Relaxed structures: TiCr2MnO8

In TiCr2MnO8, every Ti atom was replaced by Zr, Nb, Mo or Ta. Each began in the structure of TiCr2MnO8, and the atoms and the lattice relaxed within its symmetry.

ZrCr2MnO8 (Cm), spin-polarized, relaxed in PBEsol:
{"group": "Cm", "cell": {"a": 12.207, "b": 3.789, "c": 6.342, "beta": 106.78}, "sites": [["Cr", "2a", 0.0938, 0.5, 0.4029], ["Cr", "2a", 0.1844, 0.5, 0.9775], ["Mn", "2a", 0.4944, 0.5, 0.0064], ["O", "2a", 0.0282, 0.5, 0.0443], ["O", "2a", 0.0601, 0, 0.338], ["O", "2a", 0.1497, 0, 0.9839], ["O", "2a", 0.1507, 0.5, 0.6821], ["O", "2a", 0.2198, 0.5, 0.3028], ["O", "2a", 0.3448, 0.5, 0.0521], ["O", "2a", 0.4304, 0.5, 0.7265], ["O", "2a", 0.441, 0, 0.3992], ["Zr", "2a", 0.3897, 0.5, 0.4079]]}

NbCr2MnO8 (Cm), spin-polarized, relaxed in PBEsol:
{"group": "Cm", "cell": {"a": 12.142, "b": 3.794, "c": 6.305, "beta": 107.6}, "sites": [["Cr", "2a", 0.0901, 0.5, 0.3928], ["Cr", "2a", 0.1814, 0.5, 0.9712], ["Mn", "2a", 0.4951, 0.5, 0.0057], ["Nb", "2a", 0.3893, 0.5, 0.4048], ["O", "2a", 0.0293, 0.5, 0.0426], ["O", "2a", 0.0547, 0, 0.3367], ["O", "2a", 0.1524, 0, 0.9934], ["O", "2a", 0.156, 0.5, 0.6853], ["O", "2a", 0.2292, 0.5, 0.3219], ["O", "2a", 0.3478, 0.5, 0.0592], ["O", "2a", 0.4303, 0.5, 0.7096], ["O", "2a", 0.4314, 0, 0.4]]}

Cr2MoMnO8 (Cm), spin-polarized, relaxed in PBEsol:
{"group": "Cm", "cell": {"a": 12.032, "b": 3.775, "c": 6.262, "beta": 107.73}, "sites": [["Cr", "2a", 0.0883, 0.5, 0.3932], ["Cr", "2a", 0.1801, 0.5, 0.9702], ["Mn", "2a", 0.4942, 0.5, 0.003], ["Mo", "2a", 0.3897, 0.5, 0.4037], ["O", "2a", 0.0272, 0.5, 0.0374], ["O", "2a", 0.0524, 0, 0.3397], ["O", "2a", 0.1524, 0, 0.9962], ["O", "2a", 0.1631, 0.5, 0.6853], ["O", "2a", 0.2323, 0.5, 0.3273], ["O", "2a", 0.3493, 0.5, 0.063], ["O", "2a", 0.4272, 0, 0.3998], ["O", "2a", 0.4308, 0.5, 0.7047]]}

TaCr2MnO8 (Cm), spin-polarized, relaxed in PBEsol:
{"group": "Cm", "cell": {"a": 12.155, "b": 3.802, "c": 6.301, "beta": 107.59}, "sites": [["Cr", "2a", 0.0903, 0.5, 0.3927], ["Cr", "2a", 0.1809, 0.5, 0.9719], ["Mn", "2a", 0.4954, 0.5, 0.0045], ["O", "2a", 0.0295, 0.5, 0.0433], ["O", "2a", 0.0543, 0, 0.3375], ["O", "2a", 0.1524, 0, 0.9943], ["O", "2a", 0.1551, 0.5, 0.6857], ["O", "2a", 0.2294, 0.5, 0.323], ["O", "2a", 0.3478, 0.5, 0.0592], ["O", "2a", 0.4304, 0, 0.3992], ["O", "2a", 0.4315, 0.5, 0.7098], ["Ta", "2a", 0.3901, 0.5, 0.4024]]}

ZrCr2MnO8 (Cm), held on the lattice of TiCr2MnO8, spin-polarized, relaxed in r2SCAN:
{"group": "Cm", "cell": {"a": 11.895, "b": 3.746, "c": 6.235, "beta": 107.01}, "sites": [["Cr", "2a", 0.0933, 0.5, 0.4023], ["Cr", "2a", 0.1828, 0.5, 0.976], ["Mn", "2a", 0.4946, 0.5, 0.0087], ["O", "2a", 0.0239, 0.5, 0.04], ["O", "2a", 0.0639, 0, 0.3429], ["O", "2a", 0.1529, 0, 0.9843], ["O", "2a", 0.1541, 0.5, 0.6811], ["O", "2a", 0.2182, 0.5, 0.2989], ["O", "2a", 0.3476, 0.5, 0.0537], ["O", "2a", 0.4274, 0.5, 0.7278], ["O", "2a", 0.439, 0, 0.3983], ["Zr", "2a", 0.3893, 0.5, 0.4096]]}

ZrCr2MnO8 (Cm), held on the lattice of TiCr2MnO8, spin-polarized, relaxed in PBEsol:
{"group": "Cm", "cell": {"a": 11.881, "b": 3.732, "c": 6.212, "beta": 107.01}, "sites": [["Cr", "2a", 0.0935, 0.5, 0.4007], ["Cr", "2a", 0.1846, 0.5, 0.9755], ["Mn", "2a", 0.4951, 0.5, 0.01], ["O", "2a", 0.0255, 0.5, 0.0418], ["O", "2a", 0.0635, 0, 0.3423], ["O", "2a", 0.1522, 0, 0.9831], ["O", "2a", 0.153, 0.5, 0.6824], ["O", "2a", 0.219, 0.5, 0.2994], ["O", "2a", 0.3458, 0.5, 0.0515], ["O", "2a", 0.4264, 0.5, 0.7292], ["O", "2a", 0.4385, 0, 0.3968], ["Zr", "2a", 0.3898, 0.5, 0.4109]]}
